Magnetic moments of Ho2Sc2Co7Si2 (Pbam)

The starting structure is that of Sc4Pt7Si2 (Pbam), with the Sc on one of its sites replaced by Ho, and Pt replaced by Co.

Method
VASP relaxed the atoms and the lattice in PBE, with PBE PAW potentials (Si, Sc_sv, Co, Ho_3), a 520 eV cutoff, Gaussian smearing of 0.1 eV and 4×2×7 k-points along the computed cell's own vectors. The spins are collinear and spin–orbit coupling is left out, so no moment has an orbital part. An atom's moment is the part within a sphere round it, so the atoms' moments needn't add up to the cell's. In a test, such moments on V to Ni lay typically 0.2 to 0.4 μB from measured ordered moments. In a test, a search of spin orders like the one below ended with antiparallel spins for three in four known antiferromagnets, and with parallel ones for seven in eight ferromagnets.

Computing times, on virtual CPUs of a shared server
Method | k-points | Work | Runs | Total CPU time
PBE (VASP) | 4×2×7 | 1 cell of 26 atoms, relaxed | 9 | 18 h
A total includes any relaxation, mostly from another method's geometry, and further runs for band edges, spin states, other properties or references, whose cells and meshes can differ.

The 4f electrons of Ho are frozen in the core, as in Ho³⁺, so no computed moment includes theirs. By Hund's rules the free ion has 10 μB, from spin and orbit together, and a crystal's field can lower that. The PBE formation energy is against the pure elements, each relaxed by the same method, and has no fitted corrections. In a test on known compounds, such values lay typically 0.05 eV per atom from measured enthalpies, and over 0.18 in one case of ten. It doesn't show whether the crystal is stable against other compounds.

Structure
The crystal is orthorhombic (Pbam). Its 26-atom cell in extended XYZ format, in Å:
26
Lattice="6.6708 0 0 0 14.0695 0 0 0 4.0807" pbc="T T T"
Si 5.967 4.576 2.04
Si 0.704 9.493 2.04
Si 2.632 2.459 2.04
Si 4.039 11.611 2.04
Sc 1.986 6.372 0
Sc 4.685 7.698 0
Sc 5.321 0.663 0
Sc 1.35 13.406 0
Co 6.248 5.69 0
Co 0.423 8.379 0
Co 2.912 1.344 0
Co 3.759 12.725 0
Co 4.238 6.245 2.04
Co 2.432 7.824 2.04
Co 0.903 0.79 2.04
Co 5.768 13.28 2.04
Co 3.335 0 2.04
Co 0 7.035 2.04
Co 1.635 4.844 2.04
Co 5.035 9.226 2.04
Co 4.971 2.191 2.04
Co 1.7 11.879 2.04
Ho 3.987 4.018 0
Ho 2.683 10.051 0
Ho 0.652 3.017 0
Ho 6.019 11.053 0

Spin moments in μB, without the 4f electrons of Ho, in the same order of atoms:
PBE: −0.01 −0.01 0.01 0.01 −0.18 −0.18 0.18 0.18 0.55 0.55 −0.55 −0.55 0.95 0.95 −0.95 −0.95 −1.33 1.33 0.41 0.41 −0.41 −0.41 −0.05 −0.05 0.05 0.05

Results
Property | Method and value
Net spin moment of the 26-atom cell, without the 4f electrons of Ho | PBE gives 0.00 μB
Formation energy | PBE gives −0.362 eV/atom
Volume | PBE gives 14.73 Å³ per atom

In PBE the state given has antiparallel spins that cancel, and no gap or one of under 0.1 eV. Its spins started with sizes of 2.5 μB on some of the Co. The crystal was first relaxed from a start with parallel spins, and two other patterns of signs were then tried at that geometry. The lower lay 4 meV per atom of Co below the first state, so it was relaxed in its turn and is the one given. The first had parallel spins, with a net moment of 6.47 μB for this cell. So small a difference leaves the true order open. The relaxation kept the symmetry of the atoms and their starting spins. Any distortions of under 0.02 Å were then averaged out.